Relaxed structures: Ti4AlN3

Biaxial strain was applied to Ti4AlN3 in the (0001) plane. Positive strain is tensile. The atoms and the rest of the lattice relaxed, so that the only stress is the imposed one.

Ti4AlN3 (P63/mmc), -1.6% biaxial strain in the (0001) plane, relaxed in PBEsol (VASP):
{"group": "P6_3/mmc", "cell": {"a": 2.918, "c": 23.473}, "sites": [["Al", "2c", "1/3", "2/3", 0.25], ["N", "2a", 0, 0, 0], ["N", "4f", "1/3", "2/3", 0.6055], ["Ti", "4e", 0, 0, 0.1543], ["Ti", "4f", "1/3", "2/3", 0.0538]]}

Ti4AlN3 (P63/mmc), -0.8% biaxial strain in the (0001) plane, relaxed in PBEsol (VASP):
{"group": "P6_3/mmc", "cell": {"a": 2.942, "c": 23.374}, "sites": [["Al", "2c", "1/3", "2/3", 0.25], ["N", "2a", 0, 0, 0], ["N", "4f", "1/3", "2/3", 0.6055], ["Ti", "4e", 0, 0, 0.1542], ["Ti", "4f", "1/3", "2/3", 0.0538]]}

Ti4AlN3 (P63/mmc), +0.8% biaxial strain in the (0001) plane, relaxed in PBEsol (VASP):
{"group": "P6_3/mmc", "cell": {"a": 2.989, "c": 23.152}, "sites": [["Al", "2c", "1/3", "2/3", 0.25], ["N", "2a", 0, 0, 0], ["N", "4f", "1/3", "2/3", 0.6055], ["Ti", "4e", 0, 0, 0.1538], ["Ti", "4f", "1/3", "2/3", 0.0536]]}

Ti4AlN3 (P63/mmc), +1.6% biaxial strain in the (0001) plane, relaxed in PBEsol (VASP):
{"group": "P6_3/mmc", "cell": {"a": 3.013, "c": 23.054}, "sites": [["Al", "2c", "1/3", "2/3", 0.25], ["N", "2a", 0, 0, 0], ["N", "4f", "1/3", "2/3", 0.6055], ["Ti", "4e", 0, 0, 0.1536], ["Ti", "4f", "1/3", "2/3", 0.0536]]}

Ti4AlN3 (P63/mmc), +1.6% biaxial strain in the (0001) plane, other dimensions held, relaxed in PBEsol (VASP):
{"group": "P6_3/mmc", "cell": {"a": 3.013, "c": 23.254}, "sites": [["Al", "2c", "1/3", "2/3", 0.25], ["N", "2a", 0, 0, 0], ["N", "4f", "1/3", "2/3", 0.6052], ["Ti", "4e", 0, 0, 0.1532], ["Ti", "4f", "1/3", "2/3", 0.0534]]}
